Crystal record: RuCuAl2 (Cmmm)

The starting structure is that of RuAl (Pm-3m), with 1/2 of the Ru replaced by Cu in one ordered arrangement.

Structure relaxed by PBEsol in the program VASP. Relaxed separately: the machine-learned potential PET-MAD-S 1.6.

Computing times, on virtual CPUs of a shared server
Method | k-points | One run
PBEsol (VASP) | 11×6×6 | 4.6 min on 8 CPUs
SCAN (VASP) | 11×6×6 | 7.8 min on 16 CPUs
PET-MAD-S 1.6 | n/a | under 1 s on 1 CPU
One run is the wall time to compute the 16-atom cell from scratch, at fixed geometry with those k-points, plus any analysis of its bands, orbitals and charges, which differs between methods.

The density of states is a broadened average over interpolated bands, and can be 20% or more from the value at the Fermi level itself. The k-mesh alone can make changes of about 3% in the density of states, so its trend here is hardly resolved.

The crystal is orthorhombic (Cmmm). Its primitive cell in POSCAR format:
RuCuAl2
1.0
0 -3.0366 0
0 0 -5.7171
12.0197 0 -2.8586
Al Cu Ru
8 4 4
Direct
0 0.5 0.5
0 0 0.5
0 0.1302 0.2512
0 0.2583 0
0 0.3814 0.7488
0 0.6186 0.2512
0 0.7417 0
0 0.8698 0.7488
0.5 0.8125 0.375
0.5 0.9385 0.123
0.5 0.0615 0.877
0.5 0.1875 0.625
0.5 0.31 0.38
0.5 0.4366 0.1268
0.5 0.5634 0.8732
0.5 0.69 0.62

At 0 K, PET-MAD-S 1.6 finds no imaginary vibration in a supercell of 32 atoms.

Method | Formation energy (eV/atom) | Volume per atom (Å³) | Bulk modulus (GPa) | Density of states within 0.4 eV of E_F (states/eV per atom)
PBEsol | −0.513 | 13.04 | n/a | 0.31
PET-MAD-S 1.6 | −0.595 | 13.03 | 158 | n/a

It has no band gap in PBEsol.